Relaxed structures: UIrSi3

In UIrSi3, one Ir atom in 5 was replaced by Pd or Pt. All runs used one cell of 25 atoms, in which the atoms and the lattice relaxed.

UIrSi3 (I4mm), spin-polarized, relaxed in rVV10 (our DFT code):
{"group": "I4mm", "cell": {"a": 4.2, "c": 9.844}, "sites": [["Ir", "2a", 0, 0, 0.6517], ["Si", "2a", 0, 0, 0.4115], ["Si", "4b", 0, 0.5, 0.2666], ["U", "2a", 0, 0, 0.9976]]}

Pd substituting for Ir in UIrSi3 (I4mm), 1 in 5, spin-polarized, relaxed in PBEsol (VASP):
{"group": "I4", "cell": {"a": 9.228, "c": 9.674}, "sites": [["Ir", "8c", 0.1012, 0.3001, 0.4481], ["Pd", "2a", 0, 0, 0.9486], ["Si", "2a", 0, 0, 0.1889], ["Si", "4b", 0, 0.5, 0.3343], ["Si", "8c", 0.0993, 0.7997, 0.3339], ["Si", "8c", 0.0996, 0.7994, 0.8322], ["Si", "8c", 0.1006, 0.3003, 0.688], ["U", "2a", 0, 0, 0.602], ["U", "8c", 0.1008, 0.3019, 0.1033]]}

Pd substituting for Ir in UIrSi3 (I4mm), 1 in 5, spin-polarized, relaxed in rVV10 (our DFT code):
{"group": "I4", "cell": {"a": 9.414, "c": 9.821}, "sites": [["Ir", "8c", 0.1016, 0.3002, 0.4484], ["Pd", "2a", 0, 0, 0.949], ["Si", "2a", 0, 0, 0.1922], ["Si", "4b", 0, 0.5, 0.3342], ["Si", "8c", 0.0991, 0.7994, 0.3342], ["Si", "8c", 0.1001, 0.799, 0.8311], ["Si", "8c", 0.1008, 0.3007, 0.6893], ["U", "2a", 0, 0, 0.6014], ["U", "8c", 0.1006, 0.3012, 0.1018]]}

Pd substituting for Ir in UIrSi3 (I4mm), 1 in 5, spin-polarized, relaxed in r2SCAN (our DFT code) (doubtful):
{"group": "I4", "cell": {"a": 9.355, "c": 9.793}, "sites": [["Ir", "8c", 0.102, 0.3002, 0.4482], ["Pd", "2a", 0, 0, 0.9476], ["Si", "2a", 0, 0, 0.191], ["Si", "4b", 0, 0.5, 0.3356], ["Si", "8c", 0.0988, 0.7995, 0.3356], ["Si", "8c", 0.0997, 0.7983, 0.8319], ["Si", "8c", 0.1013, 0.3009, 0.6878], ["U", "2a", 0, 0, 0.6008], ["U", "8c", 0.1007, 0.3009, 0.1014]]}

Pt substituting for Ir in UIrSi3 (I4mm), 1 in 5, spin-polarized, relaxed in PBEsol (VASP):
{"group": "I4", "cell": {"a": 9.237, "c": 9.67}, "sites": [["Ir", "8c", 0.1004, 0.2999, 0.4483], ["Pt", "2a", 0, 0, 0.948], ["Si", "2a", 0, 0, 0.1896], ["Si", "4b", 0, 0.5, 0.3344], ["Si", "8c", 0.0998, 0.7997, 0.3339], ["Si", "8c", 0.1004, 0.3001, 0.6882], ["Si", "8c", 0.1007, 0.7982, 0.832], ["U", "2a", 0, 0, 0.6016], ["U", "8c", 0.1, 0.3015, 0.1031]]}

Pt substituting for Ir in UIrSi3 (I4mm), 1 in 5, spin-polarized, relaxed in rVV10 (our DFT code):
{"group": "I4", "cell": {"a": 9.421, "c": 9.82}, "sites": [["Ir", "8c", 0.1007, 0.3, 0.4484], ["Pt", "2a", 0, 0, 0.9483], ["Si", "2a", 0, 0, 0.192], ["Si", "4b", 0, 0.5, 0.3342], ["Si", "8c", 0.0996, 0.7996, 0.334], ["Si", "8c", 0.1005, 0.3002, 0.6894], ["Si", "8c", 0.101, 0.7979, 0.8313], ["U", "2a", 0, 0, 0.601], ["U", "8c", 0.0999, 0.3013, 0.102]]}

Pt substituting for Ir in UIrSi3 (I4mm), 1 in 5, spin-polarized, relaxed in r2SCAN (our DFT code) (doubtful):
{"group": "I4", "cell": {"a": 9.36, "c": 9.79}, "sites": [["Ir", "8c", 0.1007, 0.2999, 0.4483], ["Pt", "2a", 0, 0, 0.9472], ["Si", "2a", 0, 0, 0.1903], ["Si", "4b", 0, 0.5, 0.3355], ["Si", "8c", 0.0995, 0.7999, 0.3352], ["Si", "8c", 0.1007, 0.3003, 0.6881], ["Si", "8c", 0.101, 0.7974, 0.8324], ["U", "2a", 0, 0, 0.6006], ["U", "8c", 0.1, 0.301, 0.1012]]}
